Tetragonal AuPS4 from first principles

AuPS4 was modelled from InPS4 (I-4) by replacing In by Au.

Method
The geometry is from PBE (our DFT code, 420 eV cutoff) under symmetry constraints. Single-point runs followed with the hybrid HSE03 (VASP). Values from the machine-learned potential PET-OMAD-S and r2SCAN (our DFT code) follow a separate relaxation.

Computing times, on virtual CPUs of a shared Intel Xeon (Granite Rapids) server
Method | k-points | One run
PBE (our DFT code) | 6×6×6 | 34 s on 1 CPU
r2SCAN (our DFT code) | 6×6×6 | 27 s on 1 CPU
HSE03 (VASP) | 3×3×3 | not given
PET-OMAD-S | n/a | under 1 s on 1 CPU
One run is the wall time to compute the 6-atom cell from scratch, at fixed geometry with those k-points, plus any analysis of its bands, orbitals and charges, which differs between methods.

The cell's proportions changed by 54% as it relaxed. The HSE03 k-mesh misses a band edge, which was reached by a step of 0.39 eV along the PBE bands. The formation energy's elemental references include orthorhombic P and the S8 molecule.

Properties
Property | PBE | HSE03 | PET-OMAD-S | r2SCAN
Band gap (eV) | 0.00 | 0.38 | n/a | n/a
Formation energy (eV/atom) | −0.030 | n/a | −0.066 | −0.099
Volume per atom (Å³) | 23.98 | n/a | 21.50 | 22.95
Bulk modulus (GPa) | 23 | n/a | 25 | 26
Shear modulus (GPa) | 12 | n/a | 17 | 13
Debye temperature from elasticity (K) | 197 | n/a | 227 | 204

It has no band gap in PBE. LDA in the program VASP has no result, as its relaxation didn't settle in 14 steps.

Stability
At 0 K, PBE finds no imaginary vibration at the zone centre.

Structure
data_AuPS4
_symmetry_space_group_name_H-M 'I-4'
_symmetry_Int_Tables_number 82
_cell_length_a 6.566
_cell_length_b 6.566
_cell_length_c 6.674
_cell_angle_alpha 90
_cell_angle_beta 90
_cell_angle_gamma 90
loop_
_atom_site_label
_atom_site_fract_x
_atom_site_fract_y
_atom_site_fract_z
P1 0 0.5 0.25
S1 0.1829 0.3078 0.0827
Au1 0 0 0

P has 4 S at 2.07 Å; Au has 4 S at 2.41 Å.